Relaxed structures: Mo8S4AsTe11

A second As atom was put on Te sites at different distances from the first, in As-doped Mo2STe3. All runs used one cell of 24 atoms, in which the atoms and the lattice relaxed.

Mo8S4AsTe11 (P3m1), relaxed in r2SCAN+rVV10:
{"group": "P3m1", "cell": {"a": 6.874, "c": 13.571}, "sites": [["As", "1a", 0, 0, 0.1447], ["Mo", "1a", 0, 0, 0.7405], ["Mo", "1c", "2/3", "1/3", 0.2688], ["Mo", "3d", 0.0006, 0.5003, 0.7408], ["Mo", "3d", 0.1635, 0.3271, 0.27], ["S", "1a", 0, 0, 0.3759], ["S", "3d", 0.5008, 0.0017, 0.3717], ["Te", "1c", "2/3", "1/3", 0.6058], ["Te", "1c", "2/3", "1/3", 0.8756], ["Te", "3d", 0.001, 0.5005, 0.132], ["Te", "3d", 0.1663, 0.3326, 0.8762], ["Te", "3d", 0.1668, 0.3336, 0.6055]]}

Mo8S4AsTe11 (P3m1), relaxed in rVV10:
{"group": "P3m1", "cell": {"a": 6.981, "c": 13.632}, "sites": [["As", "1a", 0, 0, 0.1426], ["Mo", "1a", 0, 0, 0.7408], ["Mo", "1c", "2/3", "1/3", 0.2691], ["Mo", "3d", 0.0008, 0.5004, 0.7411], ["Mo", "3d", 0.1635, 0.3271, 0.2701], ["S", "1a", 0, 0, 0.3765], ["S", "3d", 0.5008, 0.0017, 0.3723], ["Te", "1c", "2/3", "1/3", 0.6045], ["Te", "1c", "2/3", "1/3", 0.8775], ["Te", "3d", 0.0009, 0.5004, 0.1303], ["Te", "3d", 0.1662, 0.3324, 0.8783], ["Te", "3d", 0.1668, 0.3336, 0.6042]]}

Mo4S2AsTe5 (Cm), middle pair, spin-polarized, relaxed in r2SCAN+rVV10:
{"group": "Cm", "cell": {"a": 11.846, "b": 6.832, "c": 13.506, "beta": 90.21}, "sites": [["As", "2a", 0.1648, 0, 0.1303], ["As", "2a", 0.3349, 0, 0.8575], ["Mo", "2a", 0.1678, 0.5, 0.7327], ["Mo", "2a", 0.171, 0, 0.7312], ["Mo", "2a", 0.3244, 0, 0.2567], ["Mo", "2a", 0.3345, 0.5, 0.2561], ["Mo", "4b", 0.0846, 0.236, 0.2562], ["Mo", "4b", 0.4166, 0.2454, 0.7316], ["S", "2a", 0.3333, 0.5, 0.6289], ["S", "2a", 0.3344, 0, 0.6247], ["S", "4b", 0.0845, 0.2514, 0.6289], ["Te", "2a", 0.1641, 0.5, 0.1226], ["Te", "2a", 0.1655, 0, 0.4001], ["Te", "2a", 0.1661, 0.5, 0.3898], ["Te", "2a", 0.3356, 0.5, 0.8703], ["Te", "4b", 0.0853, 0.2481, 0.8708], ["Te", "4b", 0.4148, 0.2471, 0.1201], ["Te", "4b", 0.416, 0.2496, 0.392]]}

Mo4S2AsTe5 (Cm), middle pair, spin-polarized, relaxed in rVV10:
{"group": "Cm", "cell": {"a": 12.031, "b": 6.945, "c": 13.516, "beta": 90.25}, "sites": [["As", "2a", 0.1649, 0, 0.1285], ["As", "2a", 0.3347, 0, 0.8606], ["Mo", "2a", 0.1677, 0.5, 0.7333], ["Mo", "2a", 0.1709, 0, 0.7316], ["Mo", "2a", 0.3254, 0, 0.2554], ["Mo", "2a", 0.3336, 0.5, 0.255], ["Mo", "4b", 0.0846, 0.2384, 0.2548], ["Mo", "4b", 0.4165, 0.2454, 0.7323], ["S", "2a", 0.3331, 0.5, 0.6285], ["S", "2a", 0.3343, 0, 0.6243], ["S", "4b", 0.0844, 0.2515, 0.6284], ["Te", "2a", 0.1639, 0.5, 0.1192], ["Te", "2a", 0.1658, 0, 0.4001], ["Te", "2a", 0.1661, 0.5, 0.3916], ["Te", "2a", 0.3356, 0.5, 0.873], ["Te", "4b", 0.0856, 0.2477, 0.8737], ["Te", "4b", 0.4148, 0.2471, 0.1172], ["Te", "4b", 0.4161, 0.2498, 0.393]]}

Mo4S2AsTe5 (P3m1), far pair, spin-polarized, relaxed in r2SCAN+rVV10:
{"group": "P3m1", "cell": {"a": 6.838, "c": 13.475}, "sites": [["As", "1a", 0, 0, 0.1419], ["As", "1c", "2/3", "1/3", 0.8705], ["Mo", "1a", 0, 0, 0.7439], ["Mo", "1c", "2/3", "1/3", 0.2673], ["Mo", "3d", 0.1637, 0.3274, 0.2679], ["Mo", "3d", 0.5083, 0.0165, 0.7443], ["S", "1a", 0, 0, 0.3752], ["S", "3d", 0.5006, 0.0012, 0.371], ["Te", "1c", "2/3", "1/3", 0.6], ["Te", "3d", 0.167, 0.334, 0.609], ["Te", "3d", 0.1673, 0.3346, 0.8798], ["Te", "3d", 0.5001, 0.0002, 0.1286]]}
